Relaxed structures: BaSi4O9

In BaSi4O9, one Si atom in 8 (6-fold site) was replaced by Ni, Cd or Au. All runs used one cell of 28 atoms, in which the atoms and the lattice relaxed.

BaSi4O9 (P-6c2), relaxed in r2SCAN+rVV10:
{"group": "P-6c2", "cell": {"a": 6.492, "c": 9.361}, "sites": [["Ba", "2a", 0, 0, 0], ["O", "6k", 0.4013, 0.1446, 0.75], ["O", "12l", 0.1103, 0.4388, 0.1068], ["Si", "2c", "1/3", "2/3", 0], ["Si", "6k", 0.454, 0.0326, 0.25]]}

Ni substituting for Si (6-fold site) in BaSi4O9 (P-6c2), 1 in 8, relaxed in HSE06:
{"group": "P312", "cell": {"a": 6.52, "c": 9.454}, "sites": [["Ba", "1a", 0, 0, 0], ["Ba", "1b", 0, 0, 0.5], ["Ni", "1c", "1/3", "2/3", 0], ["O", "6l", 0.1026, 0.4295, 0.1091], ["O", "6l", 0.1113, 0.4405, 0.3937], ["O", "6l", 0.4032, 0.1469, 0.7457], ["Si", "1d", "1/3", "2/3", 0.5], ["Si", "6l", 0.4559, 0.0333, 0.2529]]}

Ni substituting for Si (6-fold site) in BaSi4O9 (P-6c2), 1 in 8, relaxed in PBEsol:
{"group": "P312", "cell": {"a": 6.506, "c": 9.508}, "sites": [["Ba", "1a", 0, 0, 0], ["Ba", "1b", 0, 0, 0.5], ["Ni", "1c", "1/3", "2/3", 0], ["O", "6l", 0.1018, 0.426, 0.1086], ["O", "6l", 0.1113, 0.438, 0.3945], ["O", "6l", 0.3998, 0.1444, 0.7451], ["Si", "1d", "1/3", "2/3", 0.5], ["Si", "6l", 0.455, 0.032, 0.2531]]}

Ni substituting for Si (6-fold site) in BaSi4O9 (P-6c2), 1 in 8, relaxed in r2SCAN:
{"group": "P312", "cell": {"a": 6.523, "c": 9.47}, "sites": [["Ba", "1a", 0, 0, 0], ["Ba", "1b", 0, 0, 0.5], ["Ni", "1c", "1/3", "2/3", 0], ["O", "6l", 0.1014, 0.4281, 0.1094], ["O", "6l", 0.1114, 0.4404, 0.394], ["O", "6l", 0.4026, 0.1462, 0.7448], ["Si", "1d", "1/3", "2/3", 0.5], ["Si", "6l", 0.4557, 0.0333, 0.2534]]}

Ni substituting for Si (6-fold site) in BaSi4O9 (P-6c2), 1 in 8, relaxed in r2SCAN+rVV10:
{"group": "P312", "cell": {"a": 6.504, "c": 9.45}, "sites": [["Ba", "1a", 0, 0, 0], ["Ba", "1b", 0, 0, 0.5], ["Ni", "1c", "1/3", "2/3", 0], ["O", "6l", 0.1015, 0.4276, 0.109], ["O", "6l", 0.1114, 0.4397, 0.3941], ["O", "6l", 0.4014, 0.1452, 0.745], ["Si", "1d", "1/3", "2/3", 0.5], ["Si", "6l", 0.4553, 0.0331, 0.2532]]}

Cd substituting for Si (6-fold site) in BaSi4O9 (P-6c2), 1 in 8, spin-polarized, relaxed in HSE06:
{"group": "P312", "cell": {"a": 6.638, "c": 9.825}, "sites": [["Ba", "1a", 0, 0, 0], ["Ba", "1b", 0, 0, 0.5], ["Cd", "1c", "1/3", "2/3", 0], ["O", "6l", 0.0673, 0.4004, 0.124], ["O", "6l", 0.1175, 0.4406, 0.3978], ["O", "6l", 0.4104, 0.1439, 0.7216], ["Si", "1d", "1/3", "2/3", 0.5], ["Si", "6l", 0.4526, 0.0422, 0.2691]]}

Cd substituting for Si (6-fold site) in BaSi4O9 (P-6c2), 1 in 8, spin-polarized, relaxed in PBEsol:
{"group": "P312", "cell": {"a": 6.623, "c": 9.875}, "sites": [["Ba", "1a", 0, 0, 0], ["Ba", "1b", 0, 0, 0.5], ["Cd", "1c", "1/3", "2/3", 0], ["O", "6l", 0.0668, 0.3962, 0.1241], ["O", "6l", 0.1177, 0.4383, 0.3985], ["O", "6l", 0.4079, 0.1405, 0.7197], ["Si", "1d", "1/3", "2/3", 0.5], ["Si", "6l", 0.45, 0.0413, 0.2684]]}

Cd substituting for Si (6-fold site) in BaSi4O9 (P-6c2), 1 in 8, spin-polarized, relaxed in r2SCAN:
{"group": "P312", "cell": {"a": 6.639, "c": 9.851}, "sites": [["Ba", "1a", 0, 0, 0], ["Ba", "1b", 0, 0, 0.5], ["Cd", "1c", "1/3", "2/3", 0], ["O", "6l", 0.0656, 0.3993, 0.125], ["O", "6l", 0.1179, 0.4407, 0.3981], ["O", "6l", 0.4101, 0.143, 0.7193], ["Si", "1d", "1/3", "2/3", 0.5], ["Si", "6l", 0.4517, 0.0423, 0.2695]]}

Cd substituting for Si (6-fold site) in BaSi4O9 (P-6c2), 1 in 8, spin-polarized, relaxed in r2SCAN+rVV10:
{"group": "P312", "cell": {"a": 6.617, "c": 9.814}, "sites": [["Ba", "1a", 0, 0, 0], ["Ba", "1b", 0, 0, 0.5], ["Cd", "1c", "1/3", "2/3", 0], ["O", "6l", 0.0661, 0.3987, 0.1239], ["O", "6l", 0.118, 0.4398, 0.398], ["O", "6l", 0.4089, 0.1419, 0.72], ["Si", "1d", "1/3", "2/3", 0.5], ["Si", "6l", 0.4512, 0.0419, 0.269]]}

Au substituting for Si (6-fold site) in BaSi4O9 (P-6c2), 1 in 8, spin-polarized, relaxed in HSE06:
28
Lattice="6.6026 -0.0367 -0.0465 -3.3331 5.7732 0.0929 -0.0683 0.1183 9.6617" pbc="T T T"
Ba 0 0.002 0.003
Au -0.058 3.818 0.049
O -0.881 2.407 1.161
O 1.576 3.862 1.166
O -0.987 5.42 1.257
Si 4.908 2.435 2.525
Si 2.795 0.303 2.554
O 4.32 0.903 2.594
Si 1.995 3.197 2.586
O 3.627 3.456 2.564
O 1.761 1.588 2.708
O -0.747 2.644 3.842
O 1.423 3.984 3.853
O -0.832 5.174 3.937
Ba 0.002 0.083 4.833
Si -0.04 3.907 4.88
O 0.661 2.588 5.823
O -1.487 3.927 5.918
O 0.758 5.135 5.907
O 2.185 0.854 6.959
Si 3.696 0.252 7.081
O 4.736 1.535 7.103
Si 1.59 2.391 7.113
Si 4.493 3.155 7.142
O 2.872 3.412 7.073
O 0.797 2.33 8.503
O -1.759 3.929 8.598
O 0.729 5.329 8.594

Au substituting for Si (6-fold site) in BaSi4O9 (P-6c2), 1 in 8, spin-polarized, relaxed in PBEsol:
28
Lattice="6.59 -0.0381 -0.0449 -3.328 5.7642 0.0898 -0.0657 0.1137 9.6989" pbc="T T T"
Ba 6.587 -0.037 -0.042
Au -0.058 3.812 0.048
O -0.877 2.374 1.153
O 1.597 3.86 1.156
O -1.009 5.411 1.257
Si 4.906 2.426 2.531
Si 2.785 0.295 2.566
O 4.323 0.883 2.607
Si 1.99 3.196 2.595
O 3.629 3.465 2.579
O 1.739 1.581 2.731
O -0.733 2.626 3.858
O 1.427 3.997 3.869
O -0.847 5.166 3.961
Ba 0.009 0.083 4.852
Si -0.038 3.899 4.897
O 0.654 2.565 5.833
O -1.488 3.934 5.936
O 0.779 5.119 5.925
O 2.171 0.833 6.973
Si 3.695 0.243 7.109
O 4.747 1.528 7.125
Si 1.58 2.382 7.138
O 2.858 3.42 7.097
Si 4.486 3.153 7.173
O 0.785 2.302 8.537
O -1.778 3.936 8.641
O 0.745 5.335 8.638

Au substituting for Si (6-fold site) in BaSi4O9 (P-6c2), 1 in 8, spin-polarized, relaxed in r2SCAN:
28
Lattice="6.6082 -0.0343 -0.046 -3.3338 5.7744 0.092 -0.0675 0.1169 9.671" pbc="T T T"
Ba 6.604 -0.035 -0.043
Au -0.06 3.817 0.049
O -0.89 2.39 1.162
O 1.593 3.86 1.166
O -0.988 5.432 1.261
Si 4.914 2.435 2.532
Si 2.797 0.304 2.564
O 4.326 0.9 2.611
Si 2.001 3.2 2.593
O 3.635 3.462 2.577
O 1.762 1.59 2.723
O -0.742 2.645 3.845
O 1.424 3.99 3.856
O -0.832 5.175 3.944
Ba 0.001 0.081 4.838
Si -0.037 3.909 4.884
O 0.662 2.587 5.824
O -1.484 3.93 5.923
O 0.764 5.133 5.912
O 2.188 0.851 6.953
Si 3.702 0.253 7.083
O 4.746 1.537 7.099
Si 1.593 2.391 7.112
Si 4.496 3.159 7.144
O 2.873 3.417 7.065
O 0.807 2.324 8.507
O -1.778 3.929 8.606
O 0.736 5.345 8.602

Au substituting for Si (6-fold site) in BaSi4O9 (P-6c2), 1 in 8, spin-polarized, relaxed in r2SCAN+rVV10:
28
Lattice="6.59 -0.0335 -0.0442 -3.324 5.7574 0.0884 -0.0649 0.1124 9.6424" pbc="T T T"
Au -0.059 3.807 0.047
Ba 3.259 5.722 0.047
O -0.885 2.375 1.151
O 1.595 3.848 1.155
O -0.987 5.415 1.246
Si 4.904 2.423 2.523
Si 2.789 0.3 2.553
O 4.32 0.888 2.603
Si 1.998 3.191 2.583
O 3.631 3.456 2.568
O 1.752 1.583 2.715
O -0.734 2.63 3.833
O 1.424 3.982 3.844
O -0.833 5.156 3.929
Ba 0.002 0.079 4.824
Si -0.035 3.895 4.868
O 0.657 2.574 5.807
O -1.48 3.923 5.903
O 0.769 5.116 5.892
O 2.18 0.842 6.932
O 2.862 3.413 7.045
Si 3.695 0.251 7.065
O 4.741 1.533 7.08
Si 1.587 2.382 7.094
Si 4.484 3.152 7.125
O 0.805 2.312 8.49
O -1.777 3.92 8.585
O 0.739 5.331 8.581
